Crystal record: CoPdNi6Ge4Si4 (Cm)

This crystal was modelled from PdNi3Ge2Si2 (Pm; itself made from NiGe by substitution) by replacing 50% of the Pd by Co in an ordered pattern.

Method
VASP relaxed the cell in PBE, with PBE PAW potentials (Si, Co, Ni, Ge_d, Pd), a 500 eV cutoff, Gaussian smearing of 0.1 eV. A copy was also relaxed with the machine-learned potential PET-OMat-S.

Computing times, on virtual CPUs of a shared server
Method | k-points | One run
PBE (VASP) | 6×6×6 | 3.6 min on 12 CPUs
rSCAN (VASP) | 6×6×6 | 5.8 min on 12 CPUs
PET-OMat-S | n/a | under 1 s on 1 CPU
One run is the wall time to compute the 16-atom cell from scratch, at fixed geometry with those k-points, plus any analysis of its bands, orbitals and charges, which differs between methods.

The density of states is a broadened average over interpolated bands, and can be 20% or more from the value at the Fermi level itself. The properties listed below are for a state with no moment on Co or Ni.

Structure
Monoclinic, Cm (No. 8), with a = 10.843 Å, b = 6.675 Å, c = 7.979 Å, β = 132.6°
Si 4b (0.1936, 0.259, 0.076), 2a (0.8804, 0, 0.570), 2a (0.3904, 0, 0.600)
Ni 4b (0.0869, 0.247, 0.693), 2a (0.6024, 0, 0.190), 2a (0.0993, 0, 0.182), 4b (0.4079, 0.261, 0.808)
Ge 2a (0.3043, 0, 0.910), 2a (0.8026, 0, 0.925), 4b (0.1208, 0.239, 0.425)
Co 2a (0.8991, 0, 0.305)
Pd 2a (0.4031, 0, 0.314)

Properties
Property | Method and value
Formation energy (eV/atom) | PBE gives −0.400, PET-OMat-S gives −0.380
Volume per atom (Å³) | PBE gives 13.28, PET-OMat-S gives 13.20
Bulk modulus (GPa) | PET-OMat-S gives 149
Density of states within 0.4 eV of E_F (states/eV per atom) | PBE gives 0.33

It has no band gap in PBE.

Stability
At 0 K, PET-OMat-S finds no imaginary vibration at the zone centre.